Crystal record: LaB5P (P4mm)

LaB5P was derived from SmB5P (P4mm; itself made from SmB6 by substitution) by replacing Sm by La.

How was it computed?
PBE: plane-wave DFT (VASP), gave the structure
MACE-MPA-0: machine-learned potential, relaxed for itself

Computing times, on virtual CPUs of a shared server
Method | k-points | One run
PBE (VASP) | 9×9×8 | 75 s on 1 CPU
r2SCAN (VASP) | 9×9×8 | 2.5 min on 1 CPU
MACE-MPA-0 | n/a | under 1 s on 1 CPU
One run is the wall time to compute the 7-atom cell from scratch, at fixed geometry with those k-points, plus any analysis of its bands, orbitals and charges, which differs between methods.

The density of states is a broadened average over interpolated bands, and can be 20% or more from the value at the Fermi level itself. The formation energy's elemental references include orthorhombic P.

Where are the atoms?
The crystal is tetragonal (P4mm). Its primitive cell in fractional coordinates:
a, b, c = 4.194, 4.194, 4.903 Å; α, β, γ = 90°, 90°, 90°
B 0.5 0.5 0.2259
B 0.5 0.803 0.4649
B 0.5 0.197 0.4649
B 0.197 0.5 0.4649
B 0.803 0.5 0.4649
P 0.5 0.5 0.8205
La 0 0 0.094

What does the calculation predict?
Method | Formation energy (eV/atom) | Volume per atom (Å³) | Bulk modulus (GPa) | Density of states at E_F (states/eV per atom)
PBE | −0.171 | 12.32 | n/a | 0.29
MACE-MPA-0 | −0.391 | 11.90 | 174 | n/a

It has no band gap in PBE, and the states at the Fermi level are mainly B p and La d.

What is known of its stability?
At 0 K, MACE-MPA-0 finds no imaginary vibration in a supercell of 56 atoms.